Relaxed structures: LiZnSb

In LiZnSb, one Zn atom in 8 was replaced by Ga or In. All runs used one cell of 24 atoms, in which the atoms and the lattice relaxed.

LiZnSb (Cmc21), relaxed in PBEsol (VASP):
{"group": "Cmc2_1", "cell": {"a": 4.394, "b": 7.621, "c": 7.103}, "sites": [["Li", "4a", 0, 0, 0.8255], ["Sb", "4a", 0, 0.334, 0.1051], ["Zn", "4a", 0, 0.3328, 0.4884]]}

Ga substituting for Zn in LiZnSb (Cmc21), 1 in 8, relaxed in PBEsol (VASP):
24
Lattice="-4.4662 0.0028 -7.0523 4.4662 0.0028 -7.0523 -4.4662 -7.6539 0.0031" pbc="T T T"
Li -2.233 -3.84 -12.858
Li -0.007 -0.036 -12.843
Sb -4.538 -5.073 -11.324
Sb -2.233 -1.273 -11.302
Ga -2.233 -6.353 -10.583
Zn -0.005 -2.533 -10.489
Li -2.233 -3.752 -9.332
Li -0.041 0.001 -9.306
Sb -6.699 -6.365 -7.751
Sb -2.233 -6.38 -7.783
Sb -4.467 -2.548 -7.773
Sb 0.001 -2.548 -7.773
Zn -4.462 -5.112 -6.988
Zn -0.004 -5.112 -6.988
Zn -2.233 -1.27 -6.979
Zn 2.233 -1.286 -6.982
Li -2.233 -3.826 -5.952
Li 0.007 -0.038 -5.79
Sb -4.395 -5.076 -4.272
Sb -2.233 -1.331 -4.263
Zn -2.233 -6.379 -3.415
Zn 0.005 -2.536 -3.436
Li -2.233 -3.797 -2.322
Li 0.041 -0.002 -2.254

In substituting for Zn in LiZnSb (Cmc21), 1 in 8, relaxed in PBEsol (VASP):
24
Lattice="-4.5946 0.0081 -7.0874 4.5946 0.0081 -7.0874 -4.5946 -7.5533 0.0088" pbc="T T T"
Li -2.297 -3.843 -12.887
Li -0.006 -0.099 -12.881
Sb -4.792 -4.985 -11.421
Sb -2.297 -1.289 -11.34
In -2.297 -6.193 -10.71
Zn -0.001 -2.471 -10.541
Li -4.702 -7.502 -9.263
Li -2.297 -3.538 -9.281
Sb -2.297 -6.295 -7.804
Sb -6.892 -6.241 -7.756
Sb -4.611 -2.493 -7.817
Sb 0.016 -2.493 -7.817
Zn -2.297 -1.264 -7.068
Zn -4.575 -5.065 -7.05
Zn -0.02 -5.065 -7.05
Zn 2.297 -1.297 -6.994
Li -2.297 -3.802 -6.102
Li 0.006 -0.107 -5.794
Sb -4.397 -4.993 -4.334
Sb -2.297 -1.399 -4.342
Zn 0.001 -2.479 -3.453
Zn -2.297 -6.313 -3.397
Li -2.297 -3.699 -2.297
Li -4.488 -7.51 -2.176
